Relaxed structures: SnGe3Si

In SnGe3Si, one Sn atom in 6 (site 1 of 2) was replaced by P, Ga or Sb. All runs used one cell of 30 atoms, in which the atoms and the lattice relaxed.

SnGe3Si (R3m), relaxed in r2SCAN:
{"group": "R3m", "cell": {"a": 4.104, "c": 50.406}, "sites": [["Ge", "3a", 0, 0, 0.1489], ["Ge", "3a", 0, 0, 0.3557], ["Ge", "3a", 0, 0, 0.5446], ["Ge", "3a", 0, 0, 0.7511], ["Ge", "3a", 0, 0, 0.8], ["Ge", "3a", 0, 0, 0.9504], ["Si", "3a", 0, 0, 0.1966], ["Si", "3a", 0, 0, 0.4031], ["Sn", "3a", 0, 0, 0.0025], ["Sn", "3a", 0, 0, 0.5973]]}

SnGe3Si (started in R3m), relaxed in PBEsol (doubtful: it relaxed to a cell whose proportions differ from the given one's by over 8%):
{"group": "Cm", "cell": {"a": 7.098, "b": 4.099, "c": 16.95, "beta": 98.03}, "sites": [["Ge", "2a", 0.0444, 0.5, 0.6333], ["Ge", "2a", 0.1489, 0, 0.4468], ["Ge", "2a", 0.251, 0.5, 0.2531], ["Ge", "2a", 0.3, 0.5, 0.4001], ["Ge", "2a", 0.3559, 0, 0.0674], ["Ge", "2a", 0.4504, 0.5, 0.8512], ["Si", "2a", 0.1966, 0, 0.59], ["Si", "2a", 0.4032, 0, 0.2097], ["Sn", "2a", 0.0025, 0, 0.0073], ["Sn", "2a", 0.097, 0.5, 0.7911]]}

SnGe3Si (R3m), relaxed in HSEsol:
{"group": "R3m", "cell": {"a": 4.07, "c": 50.023}, "sites": [["Ge", "3a", 0, 0, 0.149], ["Ge", "3a", 0, 0, 0.3555], ["Ge", "3a", 0, 0, 0.5448], ["Ge", "3a", 0, 0, 0.751], ["Ge", "3a", 0, 0, 0.8], ["Ge", "3a", 0, 0, 0.9504], ["Si", "3a", 0, 0, 0.1968], ["Si", "3a", 0, 0, 0.403], ["Sn", "3a", 0, 0, 0.0024], ["Sn", "3a", 0, 0, 0.5973]]}

SnGe3Si (R3m), relaxed in HSE06:
{"group": "R3m", "cell": {"a": 4.105, "c": 50.442}, "sites": [["Ge", "3a", 0, 0, 0.0496], ["Ge", "3a", 0, 0, 0.2001], ["Ge", "3a", 0, 0, 0.249], ["Ge", "3a", 0, 0, 0.4552], ["Ge", "3a", 0, 0, 0.6445], ["Ge", "3a", 0, 0, 0.851], ["Si", "3a", 0, 0, 0.597], ["Si", "3a", 0, 0, 0.8033], ["Sn", "3a", 0, 0, 0.4026], ["Sn", "3a", 0, 0, 0.9975]]}

P substituting for Sn (site 1 of 2) in SnGe3Si (R3m), 1 in 6, relaxed in r2SCAN:
30
Lattice="-6.1036 -3.5239 0.0077 6.1027 -3.5223 -0.0038 2.0188 1.1655 16.7794" pbc="T T T"
Ge -0.016 -0.009 2.257
Ge 2.026 -3.528 2.548
Ge -2.043 -3.528 2.552
Sn -0.008 -4.771 3.473
Sn -1.988 -1.148 3.481
Sn 1.967 -1.144 3.469
Ge -0.009 -4.718 6.139
Ge -2.034 -1.174 6.143
Ge 2.012 -1.171 6.135
Si -4.077 -2.354 6.891
Si -0.009 -2.355 6.875
Si 4.058 -2.353 6.871
Ge -4.074 -2.352 9.301
Ge -0.008 -2.358 9.278
Ge 4.057 -2.351 9.274
Ge -2.035 -3.531 10.088
Ge 2.027 -3.519 10.084
Ge -0.014 -0.008 10.079
Ge -2.032 -3.535 12.56
Ge 2.025 -3.514 12.556
Ge -0.022 -0.013 12.552
Si 0.02 -4.72 13.295
Si -2.07 -1.195 13.293
Si 2.025 -1.145 13.291
Ge 0.109 -4.772 15.694
Ge -2.163 -1.249 15.689
Ge 2.025 -1.042 15.69
P -4.077 -2.354 16.532
Sn -0.011 -2.353 16.721
Sn 4.06 -2.355 16.717

P substituting for Sn (site 1 of 2) in SnGe3Si (R3m), 1 in 6, relaxed in PBEsol (doubtful: it relaxed to a cell whose proportions differ from the given one's by over 8%):
30
Lattice="-6.0987 -3.5211 0.008 6.098 -3.5199 -0.004 2.0165 1.1642 16.7199" pbc="T T T"
Ge -0.015 -0.008 2.23
Ge -2.039 -3.525 2.546
Ge 2.026 -3.523 2.542
Sn -0.005 -4.771 3.46
Sn -1.983 -1.145 3.467
Sn 1.964 -1.139 3.456
Ge -0.009 -4.721 6.118
Ge -2.029 -1.172 6.123
Ge 2.005 -1.168 6.114
Si -0.01 -2.359 6.841
Si 4.051 -2.349 6.837
Si -4.071 -2.35 6.862
Ge -0.008 -2.358 9.242
Ge 4.052 -2.348 9.238
Ge -4.07 -2.35 9.271
Ge 2.025 -3.515 10.048
Ge -0.017 -0.01 10.035
Ge -2.033 -3.53 10.052
Ge -2.028 -3.535 12.523
Ge 2.023 -3.508 12.519
Ge -0.026 -0.015 12.51
Si 0.022 -4.719 13.245
Si -2.071 -1.196 13.245
Si 2.022 -1.142 13.241
Ge 0.108 -4.77 15.644
Ge -2.163 -1.249 15.641
Ge 2.021 -1.041 15.64
P -4.075 -2.353 16.493
Sn -0.011 -2.353 16.663
Sn 4.055 -2.353 16.659

P substituting for Sn (site 1 of 2) in SnGe3Si (R3m), 1 in 6, relaxed in HSEsol:
30
Lattice="-6.0519 -3.494 0.0099 6.0511 -3.4926 -0.005 1.9969 1.1529 16.6411" pbc="T T T"
Ge -0.02 -0.012 2.229
Ge -2.028 -3.5 2.532
Ge 2.006 -3.499 2.527
Sn -0.01 -4.735 3.443
Sn 1.946 -1.134 3.438
Sn -1.974 -1.14 3.452
Ge -0.011 -4.681 6.079
Ge -2.019 -1.166 6.084
Ge 1.991 -1.162 6.074
Si -4.045 -2.335 6.832
Si -0.012 -2.338 6.812
Si 4.021 -2.334 6.807
Ge -4.043 -2.334 9.228
Ge -0.011 -2.339 9.202
Ge 4.02 -2.333 9.197
Ge -2.02 -3.503 10.007
Ge 2.007 -3.491 10.002
Ge -0.018 -0.01 9.997
Ge -2.016 -3.508 12.461
Ge 2.005 -3.484 12.456
Ge -0.026 -0.015 12.452
Si 0.019 -4.683 13.19
Si -2.056 -1.187 13.187
Si 2.005 -1.135 13.185
Ge 0.105 -4.732 15.574
Ge -2.147 -1.24 15.568
Ge 2.005 -1.035 15.569
P -4.045 -2.335 16.409
Sn -0.013 -2.334 16.589
Sn 4.023 -2.337 16.584

P substituting for Sn (site 1 of 2) in SnGe3Si (R3m), 1 in 6, relaxed in HSE06:
30
Lattice="-6.1053 -3.5249 0.008 6.104 -3.5226 -0.004 2.0186 1.1655 16.7977" pbc="T T T"
Ge -0.017 -0.01 2.265
Ge 2.025 -3.529 2.55
Ge -2.045 -3.529 2.554
Sn -0.009 -4.771 3.476
Sn -1.991 -1.149 3.485
Sn 1.968 -1.145 3.472
Ge -0.01 -4.719 6.14
Ge -2.036 -1.175 6.145
Ge 2.012 -1.172 6.135
Si -4.079 -2.355 6.896
Si -0.01 -2.355 6.879
Si 4.059 -2.353 6.875
Ge -4.077 -2.354 9.309
Ge -0.009 -2.358 9.286
Ge 4.058 -2.351 9.282
Ge -2.037 -3.532 10.099
Ge 2.027 -3.52 10.095
Ge -0.015 -0.008 10.091
Ge -2.033 -3.537 12.576
Ge 2.025 -3.515 12.572
Ge -0.022 -0.013 12.568
Si 0.02 -4.722 13.313
Si -2.071 -1.196 13.311
Si 2.025 -1.145 13.309
Ge 0.11 -4.773 15.714
Ge -2.165 -1.25 15.709
Ge 2.025 -1.041 15.71
P -4.078 -2.354 16.555
Sn -0.011 -2.353 16.739
Sn 4.061 -2.356 16.735

Ga substituting for Sn (site 1 of 2) in SnGe3Si (R3m), 1 in 6, relaxed in r2SCAN:
30
Lattice="-6.0978 -3.5206 0 6.0984 -3.5217 0 2.0325 1.1735 16.8005" pbc="T T T"
Ge 0 0 2.321
Ge -2.032 -3.521 2.473
Ge 2.033 -3.521 2.473
Sn 0.001 -4.739 3.486
Sn -1.996 -1.152 3.486
Sn 1.995 -1.152 3.486
Ge 0.001 -4.7 6.138
Ge -2.029 -1.171 6.138
Ge 2.028 -1.171 6.138
Si -4.063 -2.346 6.893
Si 0 -2.35 6.888
Si 4.064 -2.347 6.888
Ge -4.063 -2.346 9.298
Ge 0 -2.35 9.291
Ge 4.064 -2.347 9.291
Ge -2.029 -3.523 10.104
Ge 2.033 -3.518 10.104
Ge -0.003 -0.002 10.099
Ge -2.031 -3.522 12.567
Ge 2.033 -3.52 12.567
Ge -0.001 -0.001 12.564
Si 0.005 -4.698 13.328
Si -2.037 -1.176 13.328
Si 2.033 -1.169 13.328
Ge 0.114 -4.761 15.714
Ge -2.145 -1.239 15.714
Ge 2.033 -1.043 15.714
Ga -4.065 -2.347 16.678
Sn 0 -2.348 16.657
Sn 4.065 -2.348 16.657

Ga substituting for Sn (site 1 of 2) in SnGe3Si (R3m), 1 in 6, relaxed in PBEsol (doubtful: it relaxed to a cell whose proportions differ from the given one's by over 8%):
30
Lattice="-6.0871 -3.5144 0.0001 6.088 -3.5159 -0.0001 2.0287 1.1713 16.7845" pbc="T T T"
Ge 0 0 2.318
Ge -2.028 -3.515 2.467
Ge 2.029 -3.515 2.467
Sn 0.001 -4.731 3.49
Sn -1.992 -1.15 3.49
Sn 1.991 -1.149 3.49
Ge 0.001 -4.692 6.136
Ge -2.026 -1.17 6.136
Ge 2.025 -1.169 6.136
Si -4.056 -2.342 6.886
Si 0 -2.346 6.881
Si 4.056 -2.343 6.881
Ge -4.056 -2.342 9.289
Ge 0 -2.346 9.281
Ge 4.056 -2.343 9.281
Ge -2.026 -3.517 10.093
Ge 2.029 -3.512 10.092
Ge -0.003 -0.002 10.087
Ge -2.028 -3.515 12.556
Ge 2.03 -3.514 12.556
Ge -0.001 0 12.552
Si 0.004 -4.689 13.312
Si -2.032 -1.173 13.312
Si 2.029 -1.168 13.312
Ge 0.118 -4.755 15.698
Ge -2.146 -1.239 15.698
Ge 2.029 -1.037 15.698
Sn 0 -2.344 16.638
Sn 4.058 -2.344 16.638
Ga -4.058 -2.343 16.666

Ga substituting for Sn (site 1 of 2) in SnGe3Si (R3m), 1 in 6, relaxed in HSEsol:
30
Lattice="-6.0496 -3.4927 0.0001 6.0505 -3.4942 0 2.0164 1.1641 16.6872" pbc="T T T"
Ge -0.001 0 2.321
Ge -2.016 -3.494 2.455
Ge 2.017 -3.493 2.455
Sn 0.001 -4.698 3.469
Sn -1.983 -1.145 3.469
Sn 1.982 -1.145 3.469
Ge 0.001 -4.662 6.093
Ge -2.014 -1.163 6.093
Ge 2.013 -1.162 6.093
Si -4.031 -2.328 6.843
Si 0 -2.331 6.838
Si 4.032 -2.329 6.838
Ge -4.031 -2.328 9.234
Ge 0 -2.331 9.227
Ge 4.032 -2.329 9.227
Ge -2.013 -3.495 10.032
Ge 2.017 -3.49 10.032
Ge -0.003 -0.002 10.028
Ge -2.015 -3.494 12.479
Ge 2.017 -3.493 12.479
Ge -0.001 -0.001 12.476
Si 0.004 -4.66 13.234
Si -2.02 -1.166 13.234
Si 2.016 -1.161 13.234
Ge 0.113 -4.723 15.608
Ge -2.128 -1.229 15.608
Ge 2.017 -1.035 15.607
Sn 0 -2.33 16.549
Sn 4.033 -2.329 16.549
Ga -4.033 -2.329 16.584

Ga substituting for Sn (site 1 of 2) in SnGe3Si (R3m), 1 in 6, relaxed in HSE06:
30
Lattice="-6.1016 -3.5228 0.0002 6.1024 -3.5241 -0.0001 2.0335 1.1741 16.8269" pbc="T T T"
Ge 0 0 2.341
Ge -2.033 -3.523 2.477
Ge 2.034 -3.523 2.477
Sn 0.001 -4.738 3.496
Sn -2 -1.155 3.496
Sn 1.999 -1.154 3.496
Ge 0.001 -4.703 6.146
Ge -2.031 -1.173 6.145
Ge 2.03 -1.172 6.145
Si 0 -2.351 6.897
Si -4.067 -2.348 6.901
Si 4.066 -2.349 6.897
Ge 0 -2.351 9.303
Ge -4.066 -2.348 9.309
Ge 4.066 -2.349 9.303
Ge -2.031 -3.525 10.117
Ge 2.034 -3.521 10.117
Ge -0.003 -0.002 10.113
Ge -2.033 -3.524 12.585
Ge 2.034 -3.523 12.585
Ge -0.001 -0.001 12.582
Si 0.004 -4.7 13.346
Si -2.037 -1.176 13.346
Si 2.034 -1.171 13.346
Ge 0.11 -4.762 15.736
Ge -2.144 -1.238 15.736
Ge 2.034 -1.048 15.736
Ga -4.068 -2.349 16.717
Sn 0 -2.35 16.687
Sn 4.068 -2.349 16.687

Sb substituting for Sn (site 1 of 2) in SnGe3Si (R3m), 1 in 6, relaxed in r2SCAN:
30
Lattice="-6.1621 -3.5577 0.0002 6.1614 -3.5564 -0.0001 2.0536 1.1857 16.8752" pbc="T T T"
Ge -2.054 -3.557 2.536
Ge 2.054 -3.556 2.536
Ge -0.001 -0.001 2.563
Sn 0 -4.731 3.544
Sn -2.064 -1.192 3.545
Sn 2.064 -1.19 3.544
Ge -0.002 -4.744 6.206
Ge -2.054 -1.186 6.206
Ge 2.052 -1.186 6.206
Si -4.11 -2.373 6.926
Si 0 -2.369 6.925
Si 4.109 -2.372 6.925
Ge -4.109 -2.373 9.334
Ge 0 -2.37 9.332
Ge 4.108 -2.372 9.331
Ge -2.054 -3.558 10.114
Ge 2.053 -3.556 10.114
Ge -0.001 -0.001 10.118
Ge -2.05 -3.56 12.59
Ge 2.053 -3.552 12.59
Ge -0.005 -0.003 12.592
Si 0.01 -4.748 13.305
Si -2.064 -1.192 13.306
Si 2.054 -1.174 13.305
Ge -0.024 -4.73 15.702
Ge -2.031 -1.173 15.701
Ge 2.053 -1.213 15.702
Sb -4.108 -2.372 16.737
Sn -0.001 -2.372 16.784
Sn 4.107 -2.371 16.784

Sb substituting for Sn (site 1 of 2) in SnGe3Si (R3m), 1 in 6, relaxed in PBEsol (doubtful: it relaxed to a cell whose proportions differ from the given one's by over 8%):
30
Lattice="-6.1529 -3.5524 0.0007 6.1519 -3.5505 -0.0004 2.0494 1.1832 16.8351" pbc="T T T"
Ge -2.051 -3.552 2.533
Ge 2.05 -3.551 2.533
Ge -0.002 -0.001 2.549
Sn 0 -4.726 3.54
Sn -2.061 -1.19 3.541
Sn 2.059 -1.188 3.539
Ge -0.003 -4.739 6.195
Ge -2.05 -1.184 6.195
Ge 2.047 -1.183 6.194
Si -4.103 -2.369 6.907
Si -0.001 -2.368 6.904
Si 4.101 -2.368 6.904
Ge -4.103 -2.369 9.313
Ge -0.001 -2.368 9.308
Ge 4.1 -2.368 9.308
Ge -2.051 -3.553 10.088
Ge 2.049 -3.55 10.088
Ge -0.002 -0.001 10.09
Ge -2.046 -3.556 12.563
Ge 2.05 -3.545 12.563
Ge -0.007 -0.004 12.563
Si 0.011 -4.742 13.269
Si -2.062 -1.191 13.269
Si 2.051 -1.171 13.268
Ge -0.028 -4.722 15.663
Ge -2.027 -1.17 15.663
Ge 2.049 -1.214 15.663
Sb -4.103 -2.369 16.7
Sn -0.002 -2.369 16.749
Sn 4.1 -2.368 16.749

Sb substituting for Sn (site 1 of 2) in SnGe3Si (R3m), 1 in 6, relaxed in HSEsol:
30
Lattice="-6.1112 -3.5283 -0.0042 6.1119 -3.5295 0.0021 2.0456 1.1811 16.7044" pbc="T T T"
Ge -2.033 -3.527 2.508
Ge 2.041 -3.527 2.51
Ge 0.004 0.002 2.526
Sn 0.004 -4.692 3.504
Sn -2.043 -1.18 3.503
Sn 2.05 -1.18 3.506
Ge 0.005 -4.705 6.136
Ge -2.029 -1.171 6.136
Ge 2.04 -1.172 6.138
Si 4.08 -2.35 6.849
Si -4.07 -2.35 6.847
Si 0.005 -2.349 6.847
Ge 4.08 -2.35 9.241
Ge -4.07 -2.35 9.241
Ge 0.005 -2.349 9.239
Ge -2.031 -3.527 10.008
Ge 2.042 -3.525 10.01
Ge 0.003 0.002 10.013
Ge -2.026 -3.529 12.464
Ge 2.043 -3.52 12.466
Ge 0 0 12.468
Si 0.017 -4.708 13.165
Si -2.043 -1.18 13.167
Si 2.043 -1.161 13.167
Ge -0.016 -4.689 15.548
Ge -2.008 -1.16 15.549
Ge 2.043 -1.199 15.55
Sb -4.069 -2.349 16.567
Sn 0.006 -2.35 16.616
Sn 4.08 -2.349 16.618

Sb substituting for Sn (site 1 of 2) in SnGe3Si (R3m), 1 in 6, relaxed in HSE06:
30
Lattice="-6.165 -3.5593 -0.0004 6.1645 -3.5585 0.0002 2.0558 1.1869 16.8799" pbc="T T T"
Ge -2.054 -3.558 2.537
Ge 2.056 -3.558 2.537
Ge 0 0 2.558
Sn 0.001 -4.734 3.542
Sn -2.064 -1.192 3.543
Sn 2.065 -1.191 3.542
Ge -0.001 -4.746 6.202
Ge -2.053 -1.185 6.202
Ge 2.054 -1.186 6.202
Si -4.111 -2.374 6.922
Si 0.001 -2.37 6.922
Si 4.112 -2.373 6.922
Ge -4.111 -2.373 9.334
Ge 0 -2.371 9.332
Ge 4.111 -2.373 9.332
Ge -2.054 -3.559 10.116
Ge 2.055 -3.558 10.116
Ge -0.001 0 10.12
Ge -2.05 -3.561 12.596
Ge 2.055 -3.553 12.597
Ge -0.005 -0.003 12.599
Si 0.012 -4.751 13.313
Si -2.065 -1.192 13.314
Si 2.056 -1.173 13.313
Ge -0.023 -4.732 15.713
Ge -2.032 -1.173 15.713
Ge 2.055 -1.212 15.713
Sb -4.11 -2.373 16.742
Sn 0 -2.373 16.791
Sn 4.109 -2.372 16.791
